Relaxed structures: In2Ga

Films of In2Ga with (010) faces were cut to different thicknesses. Each has the bulk's composition, and bare surfaces. The in-plane lattice was held at the bulk's, and all atoms relaxed.

In2Ga (Fmmm), relaxed in PBEsol (VASP):
{"group": "Fmmm", "cell": {"a": 4.461, "b": 4.767, "c": 12.982}, "sites": [["Ga", "4b", 0, 0, 0.5], ["In", "8i", 0, 0, 0.1573]]}

The (010) surface of In2Ga (Fmmm), 4.8 Å film, relaxed in PBEsol (VASP):
6
Lattice="4.4608 0 0 -2.2304 6.4911 0 0 0 15.3838" pbc="T T F"
Ga 0 0 6.542
In 2.23 2.016 6.457
In 0 4.475 6.457
Ga 2.23 0 8.842
In 0 2.016 8.927
In 2.23 4.475 8.927

The (010) surface of In2Ga (Fmmm), 7.2 Å film, relaxed in PBEsol (VASP):
9
Lattice="4.4608 0 0 -2.2304 6.4911 0 0 0 17.7675" pbc="T T F"
In 2.23 2.014 6.385
In 0 4.477 6.385
Ga 0 0 6.851
Ga 2.23 0 8.884
In 0 2.176 8.884
In 2.23 4.315 8.884
Ga 0 0 10.916
In 2.23 2.014 11.383
In 0 4.477 11.383

The (010) surface of In2Ga (Fmmm), 9.5 Å film, relaxed in PBEsol (VASP):
12
Lattice="4.4608 0 0 -2.2304 6.4911 0 0 0 20.1513" pbc="T T F"
In 2.23 2.015 6.456
In 0 4.476 6.456
Ga 0 0 6.736
In 0 2.099 8.894
In 2.23 4.392 8.894
Ga 2.23 0 8.986
Ga 0 0 11.165
In 2.23 2.099 11.257
In 0 4.392 11.257
Ga 2.23 0 13.415
In 0 2.015 13.696
In 2.23 4.476 13.696

The (010) surface of In2Ga (Fmmm), 11.9 Å film, relaxed in PBEsol (VASP):
15
Lattice="4.4608 0 0 -2.2304 6.4911 0 0 0 22.5351" pbc="T T F"
In 2.23 2.028 6.488
In 0 4.463 6.488
Ga 0 0 6.897
Ga 2.23 0 8.937
In 0 2.115 8.94
In 2.23 4.376 8.94
Ga 0 0 11.268
In 2.23 2.017 11.268
In 0 4.474 11.268
Ga 2.23 0 13.598
In 0 2.115 13.595
In 2.23 4.376 13.595
Ga 0 0 15.638
In 2.23 2.028 16.047
In 0 4.463 16.047
